Computed properties of Pb3Mg2Se2Te3 (R3m)

Pb3Mg2Se2Te3 was built from Pb3Hg2Se2Te3 (R3m; itself made from PbTe by substitution) by replacing Hg by Mg.

Method
The geometry is from r2SCAN (VASP, 450 eV cutoff) under symmetry constraints. Single-point runs followed with the hybrid HSE06 (VASP). Values from PBEsol (VASP) follow a separate relaxation.

Computing times, on virtual CPUs of a shared AMD EPYC server
Method | k-points | One run
r2SCAN (VASP) | 6×6×6 | 3 min on 8 CPUs
PBEsol (VASP) | 6×6×6 | 4.5 min on 1 CPU
HSE06 (VASP) | 4×4×4 | 17 min on 16 CPUs
One run is the wall time to compute the 10-atom cell from scratch, at fixed geometry with those k-points, plus any analysis of its bands, orbitals and charges, which differs between methods.

Spin-orbit coupling is left out of the properties listed below, though the crystal holds Pb and Te.

Structure
data_Pb3Mg2Se2Te3
_symmetry_space_group_name_H-M 'R3m'
_symmetry_Int_Tables_number 160
_cell_length_a 4.336
_cell_length_b 4.336
_cell_length_c 53.738
_cell_angle_alpha 90
_cell_angle_beta 90
_cell_angle_gamma 120
loop_
_atom_site_label
_atom_site_fract_x
_atom_site_fract_y
_atom_site_fract_z
Se1 0 0 0.0005
Se2 0 0 0.7953
Te1 0 0 0.4053
Te2 0 0 0.2015
Te3 0 0 0.5956
Mg1 0 0 0.1032
Mg2 0 0 0.8994
Pb1 0 0 0.7009
Pb2 0 0 0.497
Pb3 0 0 0.3013

Properties
Property | Method and value
Band gap (eV) | r2SCAN gives 0.90, HSE06 gives 1.02, PBEsol gives 0.48
Formation energy (eV/atom) | r2SCAN gives −0.768, PBEsol gives −0.626
Volume per atom (Å³) | r2SCAN gives 29.17, PBEsol gives 28.27
Harmonic-mean electron mass (m_e) | PBEsol gives 0.204

In r2SCAN the gap is indirect; the valence edge is mainly Te p, Se p and Pb s; the conduction edge is mainly Pb p and Mg s.

Stability
At 0 K, the machine-learned potential PET-OMat-S finds no imaginary vibration in a supercell of 40 atoms.